SrFeBO4 (Ccc2)

The starting structure is that of CaGaBO4 (Ccc2), with Ga replaced by Fe, and Ca replaced by Sr.

VASP relaxed the atoms and the lattice in PBE+U, with PBE PAW potentials (B, O, Fe_pv, Sr_sv), a 520 eV cutoff, Gaussian smearing of 0.05 eV, U = 5.3 eV on Fe d and 3×3×4 k-points along the computed cell's own vectors. r2SCAN was run once at that geometry, with no U, from the same starting spins. The spins are collinear and spin–orbit coupling is left out, so no moment has an orbital part. An atom's moment is the part within a sphere round it, so the atoms' moments needn't add up to the cell's. In a test, such moments on V to Ni lay typically 0.2 to 0.4 μB from measured ordered moments. In a test, a search of spin orders like the one below ended with antiparallel spins for three in four known antiferromagnets, and with parallel ones for seven in eight ferromagnets.

Computing times, on virtual CPUs of a shared Intel Xeon server
Method | k-points | Work | Runs | Total CPU time
PBE+U (VASP) | 3×3×4 | 1 cell of 28 atoms, relaxed | 6 | 5 h
r2SCAN (VASP) | 3×3×4 | 1 cell of 28 atoms, fixed geometry | 1 | 1.9 h
A total includes any relaxation, mostly from another method's geometry, and further runs for band edges, spin states, other properties or references, whose cells and meshes can differ.

The PBE+U formation energy is against the pure elements, each relaxed by the same method but with no U on Fe. It includes the fitted corrections of Wang et al. (2021) that the Materials Project uses: −0.687 eV for each O and −2.256 eV for each Fe. In a test on known compounds, such values lay typically 0.05 eV per atom from measured enthalpies, and over 0.18 in one case of ten. It doesn't show whether the crystal is stable against other compounds.

Property | Method and value
Net spin moment of the 28-atom cell | PBE+U gives 0.00 μB, r2SCAN gives 0.00 μB
Formation energy | PBE+U gives −2.663 eV/atom
Volume | PBE+U gives 15.58 Å³ per atom

In PBE+U the state given has antiparallel spins that cancel, and a gap at the computed k-points. Its spins started with sizes of 5 μB on Fe. The crystal was first relaxed from a start with parallel spins, and two other patterns of signs were then tried at that geometry. The lower lay 155 meV per atom of Fe below the first state, so it was relaxed in its turn and is the one given. The first had parallel spins, with a net moment of 20.00 μB for this cell. An order that wasn't tried may lie lower. The relaxation kept the symmetry of the atoms and their starting spins. Any distortions of under 0.02 Å were then averaged out.

The crystal is orthorhombic (Ccc2). Its 28-atom cell in extended XYZ format, in Å:
28
Lattice="4.428 -8.0892 0 4.428 8.0892 0 0 0 6.0887" pbc="T T T"
B 2.11 1.741 0.832
B 6.746 1.741 3.876
B 6.746 -1.741 0.832
B 2.11 -1.741 3.876
O 7.447 2.084 5.034
O 5.601 0.989 4.016
O 4.761 3.845 0.759
O 5.601 -0.989 0.972
O 3.255 -0.989 4.016
O 1.655 2.139 5.664
O 4.095 3.845 3.804
O 4.761 -3.845 3.804
O 7.201 2.139 2.619
O 1.409 2.084 1.989
O 7.201 -2.139 5.664
O 4.095 -3.845 0.759
O 7.447 -2.084 1.989
O 1.409 -2.084 5.034
O 3.255 0.989 0.972
O 1.655 -2.139 2.619
Fe 4.334 -4.856 2.3
Fe 4.334 4.856 5.344
Fe 4.522 -4.856 5.344
Fe 4.522 4.856 2.3
Sr 5.708 1.512 0.673
Sr 3.148 1.512 3.717
Sr 3.148 -1.512 0.673
Sr 5.708 -1.512 3.717

Spin moments in μB, in the same order of atoms:
PBE+U: 0.00 0.00 0.00 0.00 −0.10 0.00 0.00 0.00 0.00 −0.09 0.00 0.00 0.09 0.10 0.09 0.00 −0.10 0.10 0.00 −0.09 4.18 4.18 −4.18 −4.18 0.00 0.00 0.00 0.00
r2SCAN: 0.00 0.00 0.00 0.00 −0.13 0.00 −0.01 0.00 0.00 −0.12 0.01 −0.01 0.12 0.13 0.12 0.01 −0.13 0.13 0.00 −0.12 3.94 3.94 −3.94 −3.94 0.00 0.00 0.00 0.00